Relaxed structures: LiAg2

In LiAg2, one Li atom in 9 was replaced by Cu, Ga or Cd. All runs used one cell of 27 atoms, in which the atoms and the lattice relaxed.

LiAg2 (P-3m1), relaxed in PBE (GPAW):
{"group": "P-3m1", "cell": {"a": 2.935, "c": 6.836}, "sites": [["Ag", "2d", "1/3", "2/3", 0.1779], ["Li", "1b", 0, 0, 0.5]]}

Cu substituting for Li in LiAg2 (P-3m1), 1 in 9, relaxed in PBE (GPAW):
{"group": "R-3m", "cell": {"a": 8.77, "c": 20.534}, "sites": [["Ag", "18h", 0.1094, 0.5547, 0.6076], ["Ag", "18h", 0.1103, 0.2205, 0.2749], ["Ag", "18h", 0.1108, 0.2216, 0.6057], ["Cu", "3b", 0, 0, 0.5], ["Li", "6c", 0, 0, 0.166], ["Li", "18g", 0, 0.3264, 0.5]]}

Ga substituting for Li in LiAg2 (P-3m1), 1 in 9, relaxed in PBE (GPAW):
{"group": "R-3m", "cell": {"a": 8.792, "c": 20.569}, "sites": [["Ag", "18h", 0.1093, 0.5547, 0.2726], ["Ag", "18h", 0.1099, 0.2199, 0.2756], ["Ag", "18h", 0.1101, 0.5551, 0.6076], ["Ga", "3b", 0, 0, 0.5], ["Li", "6c", 0, 0, 0.166], ["Li", "18g", 0, 0.3306, 0.5]]}

Cd substituting for Li in LiAg2 (P-3m1), 1 in 9, relaxed in PBE (GPAW):
{"group": "R-3m", "cell": {"a": 8.799, "c": 20.824}, "sites": [["Ag", "18h", 0.1066, 0.5533, 0.276], ["Ag", "18h", 0.1106, 0.2212, 0.2746], ["Ag", "18h", 0.1111, 0.2221, 0.9406], ["Cd", "3b", 0, 0, 0.5], ["Li", "6c", 0, 0, 0.1666], ["Li", "18g", 0, 0.3328, 0.5]]}
